Relaxed structures: Th2Al

Films of Th2Al with (101) faces were cut to different thicknesses. Each has the bulk's composition, and bare surfaces. The in-plane lattice was held at the bulk's, and all atoms relaxed.

Th2Al (I4/mcm), relaxed in r2SCAN:
{"group": "I4/mcm", "cell": {"a": 7.722, "c": 5.683}, "sites": [["Al", "4a", 0, 0, 0.25], ["Th", "8h", 0.1579, 0.3421, 0]]}

Th2Al (I4/mcm), relaxed in PBEsol:
{"group": "I4/mcm", "cell": {"a": 7.601, "c": 5.616}, "sites": [["Al", "4a", 0, 0, 0.25], ["Th", "8h", 0.1576, 0.3424, 0]]}

The (101) surface of Th2Al (I4/mcm), 4.5 Å film, relaxed in r2SCAN:
6
Lattice="6.1548 -0.011 0 -1.3028 6.0153 0 0 0 16.0743" pbc="T T F"
Th 3.921 3.221 6.583
Al 5.525 0.415 6.875
Th 1.197 5.618 7.521
Th 1.067 2.478 8.553
Al 4.196 1.654 9.2
Th 4.498 4.864 9.491

The (101) surface of Th2Al (I4/mcm), 4.5 Å film, relaxed in PBEsol:
6
Lattice="6.0637 -0.0146 0 -1.2873 5.9255 0 0 0 16.0743" pbc="T T F"
Th 3.806 3.132 6.657
Al 5.488 0.422 6.818
Th 1.2 5.531 7.48
Th 1.026 2.442 8.595
Al 4.089 1.61 9.256
Th 4.483 4.825 9.417
